Relaxed structures: TaSnSe4

A uniaxial stress strained TaSnSe4 along [001]. Positive strain is tensile. Indices refer to the conventional cell of the ordered crystal (P2/m). On the hexagonal axes of the simpler crystal in which Sn and Ta aren't told apart, [001] is of the type <10-10>. The atoms and the rest of the lattice relaxed, so that the only stress is the imposed one.

TaSnSe4 (P2/m), +1.5% uniaxial strain along [001], relaxed in PBE+D3(BJ):
{"group": "P2/m", "cell": {"a": 5.868, "b": 3.62, "c": 6.875, "beta": 91.49}, "sites": [["Se", "2m", 0.2657, 0, 0.307], ["Se", "2n", 0.2621, 0.5, 0.8499], ["Sn", "1f", 0, 0.5, 0.5], ["Ta", "1a", 0, 0, 0]]}

TaSnSe4 (P2/m), +3% uniaxial strain along [001], relaxed in PBE+D3(BJ):
{"group": "P2/m", "cell": {"a": 5.83, "b": 3.611, "c": 6.976, "beta": 91.69}, "sites": [["Se", "2m", 0.2659, 0, 0.3052], ["Se", "2n", 0.2623, 0.5, 0.8504], ["Sn", "1f", 0, 0.5, 0.5], ["Ta", "1a", 0, 0, 0]]}

TaSnSe4 (P2/m), +4.5% uniaxial strain along [001], relaxed in PBE+D3(BJ):
{"group": "P2/m", "cell": {"a": 5.796, "b": 3.602, "c": 7.078, "beta": 91.87}, "sites": [["Se", "2m", 0.2659, 0, 0.3033], ["Se", "2n", 0.2624, 0.5, 0.851], ["Sn", "1f", 0, 0.5, 0.5], ["Ta", "1a", 0, 0, 0]]}

TaSnSe4 (P2/m), +4.5% uniaxial strain along [001], other dimensions held, relaxed in PBE+D3(BJ):
{"group": "P2/m", "cell": {"a": 5.908, "b": 3.63, "c": 7.078, "beta": 91.34}, "sites": [["Se", "2m", 0.2603, 0, 0.302], ["Se", "2n", 0.2577, 0.5, 0.8505], ["Sn", "1f", 0, 0.5, 0.5], ["Ta", "1a", 0, 0, 0]]}
